Tetragonal AuCu8 from first principles

The starting structure is a calculated one from the Alexandria database (agm002371389).

The geometry is from r2SCAN (our DFT code, 500 eV cutoff) under symmetry constraints. Single-point runs followed with the hybrid HSE06 (our DFT code). Values from PBEsol (our DFT code) and the machine-learned potential PET-OMAD-S follow a separate relaxation.

Computing times, on virtual CPUs of a shared AMD EPYC server
Method | k-points | One run
r2SCAN (our DFT code) | 10×10×10 | 81 s on 1 CPU
r2SCAN (VASP) | 10×10×10 | not given
PBEsol (our DFT code) | 10×10×10 | 73 s on 1 CPU
MS-B86bl (VASP) | 10×10×10 | not given
r2SCAN+SOC (our DFT code) | 10×10×10 | 2.1 min on 2 CPUs
HSE06 (our DFT code) | 10×10×10 | 48 s on 16 CPUs
PET-OMAD-S | n/a | under 1 s on 1 CPU
One run is the wall time to compute the 9-atom cell from scratch, at fixed geometry with those k-points, plus any analysis of its bands, orbitals and charges, which differs between methods.

HSE06 tends to make a metal's bands too wide and its moments too large, so a GGA is often nearer to measurement. The density of states is a broadened average over interpolated bands, and can be 20% or more from the value at the Fermi level itself.

Property | r2SCAN | HSE06 | PBEsol | PET-OMAD-S
Formation energy (eV/atom) | −0.011 | n/a | −0.012 | −0.015
Volume per atom (Å³) | 12.16 | n/a | 12.00 | 11.99
Bulk modulus (GPa) | n/a | n/a | 170 | 153
Density of states at E_F (states/eV per atom) | 0.28 | 0.22 | 0.30 | n/a
Shear modulus (GPa) | n/a | n/a | 55 | 49
Debye temperature from elasticity (K) | n/a | n/a | 331 | 310
Highest phonon at Γ (cm⁻¹) | n/a | n/a | 239 | 232

It has no band gap in r2SCAN. It has none in HSE06 either.

At 0 K, PBEsol finds no imaginary vibration at the zone centre.

{"space_group": "I4/mmm (No. 139)", "abc_angstrom": [7.748, 7.748, 3.646], "angles": [90, 90, 90], "sites": [["Cu", "8h", 0.3272, 0.3272, 0], ["Cu", "8i", 0, 0.3392, 0], ["Au", "2a", 0, 0, 0]]}